Relaxed structures: TiPd4

One point defect at a time was put into TiPd4: Ti vacancy; Ti-on-Pd antisite. The perfect cell has 30 atoms. Its lattice was held, and the atoms relaxed.

TiPd4 (I4/m), relaxed in PBEsol:
{"group": "I4/m", "cell": {"a": 6.163, "c": 3.841}, "sites": [["Pd", "8h", 0.099, 0.2975, 0.5], ["Ti", "2a", 0, 0, 0]]}

A neutral Ti vacancy in TiPd4 (I4/m), 30-atom cell, relaxed in r2SCAN:
{"group": "C2/m", "cell": {"a": 8.805, "b": 11.536, "c": 8.805, "beta": 90.0}, "sites": [["Pd", "4i", 0.0964, 0, 0.6964], ["Pd", "4i", 0.1007, 0.5, 0.1978], ["Pd", "4i", 0.1939, 0.5, 0.9006], ["Pd", "4i", 0.1985, 0, 0.4028], ["Pd", "8j", 0.0989, 0.3336, 0.6962], ["Pd", "8j", 0.1005, 0.167, 0.1978], ["Pd", "8j", 0.1959, 0.1659, 0.9025], ["Pd", "8j", 0.1975, 0.3324, 0.3987], ["Ti", "2d", 0, 0.5, 0.5], ["Ti", "4g", 0, 0.3326, 0], ["Ti", "4h", 0, 0.1655, 0.5]]}

A neutral Ti vacancy in TiPd4 (I4/m), 30-atom cell, relaxed in PBEsol:
{"group": "C2/m", "cell": {"a": 8.715, "b": 11.522, "c": 8.715, "beta": 90.0}, "sites": [["Pd", "4i", 0.0969, 0, 0.698], ["Pd", "4i", 0.1006, 0.5, 0.1979], ["Pd", "4i", 0.1959, 0.5, 0.9001], ["Pd", "4i", 0.1985, 0, 0.4027], ["Pd", "8j", 0.0993, 0.3336, 0.6969], ["Pd", "8j", 0.1006, 0.1669, 0.1982], ["Pd", "8j", 0.1964, 0.1658, 0.9023], ["Pd", "8j", 0.1981, 0.3325, 0.3984], ["Ti", "2d", 0, 0.5, 0.5], ["Ti", "4g", 0, 0.3329, 0], ["Ti", "4h", 0, 0.1657, 0.5]]}

A neutral Ti-on-Pd antisite in TiPd4 (I4/m), 30-atom cell, relaxed in r2SCAN:
30
Lattice="-3.1132 3.1132 5.7678 3.1132 -3.1132 5.7678 6.2264 6.2264 0" pbc="T T T"
Pd 0.697 1.853 1.877
Pd 5.601 4.371 1.946
Ti 3.156 3.213 2.075
Pd 7.52 3.735 3.802
Ti 0.016 0 3.858
Pd 2.504 1.269 3.877
Pd -1.274 2.515 3.896
Pd 4.969 2.494 3.88
Pd 1.196 3.751 3.857
Pd 3.687 4.964 3.889
Pd 1.893 -0.658 5.768
Pd 4.494 0.535 5.768
Pd 0.627 1.847 5.768
Pd 6.869 1.879 5.768
Ti 9.182 3.035 5.768
Ti 3.073 3.114 5.768
Ti -0.598 4.249 5.768
Pd 5.648 4.395 5.768
Pd 1.689 5.602 5.768
Pd 4.376 6.844 5.768
Pd -1.274 2.515 7.639
Pd 3.687 4.964 7.646
Ti 0.016 0 7.678
Pd 2.504 1.269 7.658
Pd 4.969 2.494 7.655
Pd 7.52 3.735 7.734
Pd 1.196 3.751 7.678
Ti 3.156 3.213 9.461
Pd 5.601 4.371 9.589
Pd 0.697 1.853 9.659

A neutral Ti-on-Pd antisite in TiPd4 (I4/m), 30-atom cell, relaxed in PBEsol:
30
Lattice="-3.0813 3.0813 5.7608 3.0813 -3.0813 5.7608 6.1627 6.1627 0" pbc="T T T"
Pd 0.68 1.84 1.882
Pd 5.547 4.324 1.936
Ti 3.121 3.175 2.059
Ti 0.014 -0.001 3.849
Pd 7.433 3.699 3.806
Pd 2.474 1.249 3.865
Pd -1.257 2.486 3.889
Pd 4.921 2.469 3.869
Pd 1.19 3.713 3.854
Pd 3.66 4.918 3.875
Pd 1.872 -0.649 5.761
Pd 4.423 0.541 5.761
Pd 0.623 1.835 5.761
Pd 6.791 1.853 5.761
Ti 9.098 3.007 5.761
Ti 3.049 3.083 5.761
Ti -0.594 4.217 5.761
Pd 5.583 4.339 5.761
Pd 1.701 5.54 5.761
Pd 4.33 6.772 5.761
Pd -1.257 2.486 7.633
Pd 3.66 4.918 7.646
Ti 0.014 -0.001 7.672
Pd 2.474 1.249 7.656
Pd 4.921 2.469 7.653
Pd 1.19 3.713 7.667
Pd 7.433 3.699 7.716
Ti 3.121 3.175 9.462
Pd 0.68 1.84 9.64
Pd 5.547 4.324 9.585
